Relaxed structures: Nb2VMn3

In Nb2VMn3, a fraction x of the V atoms was replaced by Cr. Every composition used one cell of 12 atoms with 2 of these sites, and the atoms and the lattice relaxed.

Nb2VMn3 (P4/mmm), relaxed in GAM (VASP):
{"group": "P4/mmm", "cell": {"a": 3.0, "c": 9.007}, "sites": [["Mn", "1d", 0.5, 0.5, 0.5], ["Mn", "2h", 0.5, 0.5, 0.156], ["Nb", "2g", 0, 0, 0.3285], ["V", "1a", 0, 0, 0]]}

Nb4VCrMn6 (I4/mmm), relaxed in PBEsol (our DFT code):
{"group": "I4/mmm", "cell": {"a": 4.182, "c": 17.801}, "sites": [["Cr", "2a", 0, 0, 0], ["Mn", "4d", 0, 0.5, 0.25], ["Mn", "8g", 0, 0.5, 0.0763], ["Nb", "4e", 0, 0, 0.1638], ["Nb", "4e", 0, 0, 0.336], ["V", "2b", 0, 0, 0.5]]}

Nb4VCrMn6 (I4/mmm), relaxed in GAM (VASP):
{"group": "I4/mmm", "cell": {"a": 4.229, "c": 17.968}, "sites": [["Cr", "2a", 0, 0, 0], ["Mn", "4d", 0, 0.5, 0.25], ["Mn", "8g", 0, 0.5, 0.0768], ["Nb", "4e", 0, 0, 0.1639], ["Nb", "4e", 0, 0, 0.3358], ["V", "2b", 0, 0, 0.5]]}

Nb4VCrMn6 (I4/mmm), relaxed in HSE06 (our DFT code):
{"group": "I4/mmm", "cell": {"a": 4.202, "c": 17.857}, "sites": [["Cr", "2a", 0, 0, 0], ["Mn", "4d", 0, 0.5, 0.25], ["Mn", "8g", 0, 0.5, 0.0764], ["Nb", "4e", 0, 0, 0.164], ["Nb", "4e", 0, 0, 0.3356], ["V", "2b", 0, 0, 0.5]]}

Nb2CrMn3 (P4/mmm), relaxed in r2SCAN (our DFT code):
{"group": "P4/mmm", "cell": {"a": 2.969, "c": 8.94}, "sites": [["Cr", "1a", 0, 0, 0], ["Mn", "1d", 0.5, 0.5, 0.5], ["Mn", "2h", 0.5, 0.5, 0.1501], ["Nb", "2g", 0, 0, 0.3277]]}

Nb2CrMn3 (P4/mmm), relaxed in PBEsol (our DFT code):
{"group": "P4/mmm", "cell": {"a": 2.946, "c": 8.89}, "sites": [["Cr", "1a", 0, 0, 0], ["Mn", "1d", 0.5, 0.5, 0.5], ["Mn", "2h", 0.5, 0.5, 0.1495], ["Nb", "2g", 0, 0, 0.3274]]}
